Relaxed structures: WGe2

Shear strain was applied to WGe2 between [100] and [001]. The strain is the decrease of the right angle between them, in hundredths of a radian. Only the atoms relaxed in the strained cells.

WGe2 (I4/mmm), +1.5% shear strain between [100] and [001], relaxed in PBEsol (VASP):
{"group": "C2/m", "cell": {"a": 8.791, "b": 3.306, "c": 3.306, "beta": 111.23}, "sites": [["Ge", "4i", 0.1629, 0.5, 0.6628], ["W", "2a", 0, 0, 0]]}

WGe2 (I4/mmm), +3% shear strain between [100] and [001], relaxed in PBEsol (VASP):
{"group": "C2/m", "cell": {"a": 8.745, "b": 3.306, "c": 3.306, "beta": 110.49}, "sites": [["Ge", "4i", 0.1629, 0.5, 0.6627], ["W", "2a", 0, 0, 0]]}

WGe2 (I4/mmm), +4.5% shear strain between [100] and [001], relaxed in PBEsol (VASP):
{"group": "C2/m", "cell": {"a": 8.7, "b": 3.306, "c": 3.307, "beta": 109.74}, "sites": [["Ge", "4i", 0.163, 0.5, 0.6626], ["W", "2a", 0, 0, 0]]}
